Relaxed structures from a DFT study of P on Dy's site in Dy2O3 (Ia-3)

They can include metastable forms and reference structures, such as a clean host or a free molecule. Learned potentials proposed many of the starting structures, and made any amorphous part.

A periodic cell (Dy31O48P, charge +2), relaxed in DD-RSH-CAM:
80
Lattice="0 0 -10.5989 0 10.5989 0 10.5989 0 0" pbc="T T T"
Dy 5.242 5.301 -10.592
Dy 10.558 5.284 -10.592
Dy 7.89 7.572 -10.572
Dy 5.295 10.581 -10.57
Dy 2.641 3 -10.533
Dy 2.609 8.339 -10.423
O 10.017 0.939 -9.746
O 3.782 1.352 -9.57
O 6.782 3.881 -9.588
O 1.446 6.627 -9.594
O 8.819 9.005 -9.317
O 0.989 3.765 -9.231
O 6.28 6.737 -9.207
O 4.298 9.098 -9.212
O 6.743 1.067 -9.108
O 3.873 4.217 -9.092
O 9.188 6.227 -9.144
O 1.496 9.343 -8.832
Dy 5.284 2.637 -8.28
Dy 10.526 7.955 -8.3
Dy 7.582 5.282 -7.958
Dy 2.268 5.329 -7.945
Dy 8.243 10.464 -7.93
Dy 2.973 10.577 -7.899
Dy 0.078 2.644 -7.572
Dy 5.285 7.923 -7.583
O 9.221 4.207 -6.826
O 3.88 6.347 -6.781
O 6.645 9.547 -6.758
O 1.391 1.055 -6.725
O 6.316 3.796 -6.684
O 1.008 6.779 -6.66
O 4.265 1.514 -6.633
O 9.552 9.078 -6.58
O 9.134 1.364 -6.463
O 1.449 3.908 -6.35
O 6.788 6.657 -6.329
O 3.789 9.224 -6.285
Dy 7.914 2.959 -5.356
Dy 2.665 2.335 -5.287
Dy 5.268 5.3 -5.298
Dy 10.547 5.334 -5.333
Dy 2.603 7.613 -5.285
Dy 7.905 8.279 -5.281
Dy 5.28 10.596 -5.283
Dy 10.578 10.59 -5.303
O 6.804 1.349 -4.232
O 3.795 3.929 -4.224
O 9.085 6.705 -4.207
O 1.478 9.229 -4.055
O 9.486 3.833 -3.978
O 1.049 1.523 -3.883
O 4.202 6.796 -3.917
O 6.307 9.103 -3.885
O 6.655 4.232 -3.835
O 1.303 6.352 -3.766
O 9.2 9.568 -3.784
O 3.899 1.046 -3.744
Dy 5.309 2.672 -2.977
Dy 10.478 7.927 -2.966
Dy 2.304 0.072 -2.669
Dy 8.207 5.308 -2.655
Dy 7.558 10.52 -2.668
Dy 2.958 5.307 -2.635
Dy 10.57 2.816 -2.44
Dy 5.199 7.942 -2.271
O 9.427 0.942 -1.476
O 1.363 4.18 -1.512
O 6.578 6.32 -1.526
O 6.438 1.505 -1.366
O 4.214 3.764 -1.353
O 9.531 6.779 -1.365
O 3.749 9.571 -1.414
O 9.059 3.863 -1.103
O 6.715 9.211 -1.057
O 3.722 6.686 -1.003
O 1.181 1.34 -0.891
O 0.395 9.67 -0.895
P 10.549 0.472 -0.499
Dy 7.899 2.307 -0.007

A periodic cell (Dy31O48P, charge +1, net moment 1 μB), relaxed in DD-RSH-CAM:
80
Lattice="0 0 -10.5989 0 10.5989 0 10.5989 0 0" pbc="T T T"
Dy 5.318 10.575 -10.592
Dy 2.673 3.02 -10.53
P 0.275 0.284 -10.32
O 3.834 1.384 -9.56
O 6.809 3.912 -9.579
O 1.475 6.773 -9.525
O 9.991 1.223 -9.44
O 8.961 9.127 -9.41
O 1.151 9.996 -9.38
O 1.036 3.837 -9.215
O 6.322 6.789 -9.248
O 4.152 9.129 -9.21
O 6.769 1.074 -9.118
O 3.907 4.251 -9.111
O 9.243 6.318 -9.102
Dy 5.339 2.658 -8.308
Dy 10.508 7.956 -8.334
Dy 7.603 5.298 -7.966
Dy 3.017 0.068 -7.924
Dy 2.288 5.342 -7.941
Dy 8.261 10.516 -7.929
Dy 0.066 2.675 -7.578
Dy 5.278 7.939 -7.627
O 1.382 1.039 -6.762
O 9.229 4.231 -6.821
O 3.911 6.347 -6.799
O 6.658 9.542 -6.805
O 4.249 1.487 -6.689
O 6.344 3.802 -6.686
O 1.015 6.81 -6.687
O 9.58 9.099 -6.637
O 9.127 1.39 -6.443
O 6.778 6.667 -6.367
O 3.776 9.231 -6.368
O 1.485 3.91 -6.347
Dy 10.574 0.006 -5.278
Dy 2.656 2.291 -5.257
Dy 7.936 2.973 -5.319
Dy 5.294 5.296 -5.302
Dy 10.571 5.316 -5.312
Dy 2.63 7.604 -5.303
Dy 7.941 8.265 -5.299
Dy 5.285 10.573 -5.281
O 6.788 1.351 -4.273
O 3.799 3.913 -4.252
O 9.072 6.647 -4.262
O 1.498 9.245 -4.284
O 9.539 3.79 -3.939
O 4.229 6.781 -3.933
O 6.335 9.075 -3.949
O 3.91 1.018 -3.788
O 1.072 1.478 -3.826
O 6.664 4.231 -3.818
O 1.349 6.324 -3.81
O 9.216 9.542 -3.814
Dy 5.296 2.632 -2.993
Dy 10.586 7.946 -2.979
Dy 2.97 5.28 -2.66
Dy 8.263 5.298 -2.655
Dy 7.621 10.587 -2.65
Dy 2.264 10.51 -2.645
Dy 10.514 2.665 -2.332
Dy 5.297 7.944 -2.332
O 9.135 1.175 -1.618
O 1.387 4.153 -1.471
O 6.646 6.337 -1.525
O 1.188 8.964 -1.476
O 3.959 9.583 -1.499
O 6.319 1.499 -1.353
O 4.229 3.777 -1.367
O 9.54 6.784 -1.382
O 3.789 6.659 -1.057
O 6.782 9.218 -1.056
O 9.096 3.958 -1.018
O 1.219 1.159 -0.604
Dy 7.954 2.264 -0.084
Dy 2.665 8.265 -0.083
Dy 0.004 5.32 -0.025
Dy 5.314 5.287 -0.026
Dy 7.944 7.621 -0.012

A periodic cell (Dy31O48P), relaxed in DD-RSH-CAM:
80
Lattice="0 0 -10.5989 0 10.5989 0 10.5989 0 0" pbc="T T T"
Dy 0.015 5.282 -10.584
Dy 7.942 7.608 -10.572
Dy 2.659 2.97 -10.534
O 3.822 1.351 -9.557
O 6.785 3.902 -9.58
O 1.501 6.755 -9.541
O 1.329 9.832 -9.503
O 8.885 9.053 -9.307
O 1.085 3.833 -9.196
O 6.321 6.755 -9.23
O 4.196 9.062 -9.214
O 6.641 1.001 -9.119
O 9.364 1.729 -9.071
O 3.915 4.232 -9.115
O 9.264 6.286 -9.076
Dy 5.336 2.63 -8.313
Dy 10.524 7.979 -8.339
Dy 2.998 0.038 -7.957
Dy 8.333 0.053 -7.981
Dy 7.617 5.255 -7.963
Dy 2.316 5.33 -7.937
Dy 10.581 2.661 -7.591
Dy 5.334 7.941 -7.606
O 1.383 1.02 -6.793
O 9.23 4.274 -6.752
O 3.95 6.348 -6.789
O 6.689 9.562 -6.798
O 4.238 1.475 -6.709
O 6.356 3.773 -6.67
O 1.049 6.834 -6.68
O 9.647 9.129 -6.631
O 6.827 6.659 -6.354
O 3.785 9.23 -6.366
O 1.528 3.968 -6.317
O 9.155 1.383 -6.236
Dy 0.005 0.016 -5.261
Dy 2.669 2.324 -5.317
Dy 7.97 2.991 -5.27
Dy 0.006 5.331 -5.307
Dy 5.326 5.289 -5.304
Dy 2.662 7.604 -5.294
Dy 7.976 8.307 -5.331
Dy 5.328 10.591 -5.331
O 6.77 1.369 -4.28
O 3.829 3.913 -4.26
O 9.127 6.707 -4.228
O 1.538 9.216 -4.166
O 6.336 9.068 -3.974
O 1.13 1.506 -3.865
O 9.585 3.845 -3.917
O 4.249 6.759 -3.935
O 3.95 1.042 -3.83
O 6.693 4.258 -3.786
O 1.368 6.357 -3.767
O 9.235 9.536 -3.798
Dy 5.322 2.637 -2.991
Dy 10.566 7.955 -2.975
Dy 7.598 0.003 -2.659
Dy 2.986 5.248 -2.66
Dy 2.4 10.597 -2.711
Dy 8.307 5.317 -2.635
Dy 10.547 2.665 -2.343
Dy 5.337 7.913 -2.348
O 9.048 1.306 -1.787
O 1.407 4.158 -1.453
O 6.669 6.316 -1.509
O 3.935 9.494 -1.526
O 6.257 1.441 -1.376
O 4.23 3.758 -1.364
O 9.599 6.826 -1.341
O 1.04 9.248 -1.262
O 3.81 6.629 -1.073
O 6.79 9.19 -1.065
O 9.119 3.994 -1.022
O 1.439 1.03 -0.799
P 0.525 10.407 -0.203
Dy 8.002 2.272 -0.037
Dy 5.323 5.253 -0.017
Dy 2.758 8.224 -0.025
Dy 5.334 10.569 -0.003
